Orthorhombic YZrFe2Co2 from first principles

This crystal was built from YHfFe2Co2 (Imm2; itself made from YFe2 by substitution) by replacing Hf by Zr.

The geometry is from PBE (VASP, 450 eV cutoff) under symmetry constraints. Single-point runs followed with all-electron LDA (FLEUR). Values from the machine-learned potential MACE-MPA-0 follow a separate relaxation.

Computing times, on virtual CPUs of a shared server
Method | k-points | One run
PBE (VASP) | 11×11×11 | not given
LDA (FLEUR) | 11×11×11 | 39 min on 8 CPUs
MACE-MPA-0 | n/a | under 1 s on 1 CPU
One run is the wall time to compute the 6-atom cell from scratch, at fixed geometry with those k-points, plus any analysis of its bands, orbitals and charges, which differs between methods.

The density of states is a broadened average over interpolated bands, and can be 20% or more from the value at the Fermi level itself. The spins were started parallel, and another order may lie lower.

The crystal is orthorhombic (Imm2). Its primitive cell in JSON:
{"lattice_angstrom": [[-2.5882, 2.4653, 3.5086], [2.5882, -2.4653, 3.5086], [2.5882, 2.4653, -3.5086]], "species": ["Fe", "Fe", "Co", "Co", "Y", "Zr"], "fractional": [[0.1255, 0.8766, 0.2489], [0.6278, 0.8766, 0.7511], [0.1253, 0.8756, 0.7504], [0.1253, 0.3749, 0.2496], [0.5005, 0.5005, 0.0], [0.7457, 0.2457, 0.5]]}

At 0 K, MACE-MPA-0 finds no imaginary vibration in a supercell of 48 atoms.

Formation energy (eV/atom): PBE gives −0.204, MACE-MPA-0 gives −0.200
Spin moment per atom (μB): PBE gives 0.81, LDA gives 0.71
Volume per atom (Å³): PBE gives 14.92, MACE-MPA-0 gives 15.05
Bulk modulus (GPa): MACE-MPA-0 gives 117
Density of states at E_F (states/eV per atom): PBE gives 0.89, LDA gives 1.14

It has no band gap in PBE, and the states at the Fermi level are mainly Co d and Fe d.